Orthorhombic Tl2PbSnIBr5 from first principles

This crystal was modelled from Cs2PbSnBr6 (P4/mmm; itself made from CsPbBr3 by substitution) by replacing 16.7% of the Br by I in an ordered pattern, then replacing Cs by Tl.

How was it computed?
PBEsol: plane-wave DFT (GPAW), gave the structure
HSE06@PBE: hybrid DFT (GPAW), at the PBEsol geometry
MACE-MPA-0: machine-learned potential, relaxed for itself

Computing times, on virtual CPUs of a shared server
Method | k-points | One run
PBEsol (GPAW) | 5×5×3 | 4.1 min on 2 CPUs
HSE06@PBE (GPAW) | 3×3×1 | 78 s on 4 CPUs
MACE-MPA-0 | n/a | under 1 s on 1 CPU
One run is the wall time to compute the 10-atom cell from scratch, at fixed geometry with those k-points, plus any analysis of its bands, orbitals and charges, which differs between methods.

A machine-learned potential finds that this structure, once disturbed, distorts and gains at least 94 meV per atom. Spin-orbit coupling is left out of the properties listed below, though the crystal holds I, Pb and Tl. The formation energy's elemental references include the Br2 molecule and the I2 molecule.

Where are the atoms?
The crystal is orthorhombic (Pmmm). Its primitive cell in extended XYZ format, in Å:
10
Lattice="5.7243 0 0 0 5.9995 0 0 0 11.4618" pbc="T T T"
I 2.862 0 5.731
Br 2.862 3 8.646
Br 0 3 5.731
Br 2.862 0 0
Br 2.862 3 2.815
Br 0 3 0
Sn 2.862 3 0
Tl 0 0 8.771
Tl 0 0 2.69
Pb 2.862 3 5.731

What does the calculation predict?
Property | Method and value
Band gap (eV) | PBEsol gives 0.42, HSE06@PBE gives 0.89
Formation energy (eV/atom) | PBEsol gives −0.789, MACE-MPA-0 gives −0.888
Volume per atom (Å³) | PBEsol gives 39.36, MACE-MPA-0 gives 42.96
Harmonic-mean electron mass (m_e) | PBEsol gives 0.110
Harmonic-mean hole mass (m_e) | PBEsol gives 0.06

In PBEsol the gap is direct; the valence edge is mainly Br p and Sn s; the conduction edge is mainly Sn p.

What is known of its stability?
At 0 K, MACE-MPA-0 finds it unstable, with imaginary vibration at the zone centre (down to 51i cm⁻¹).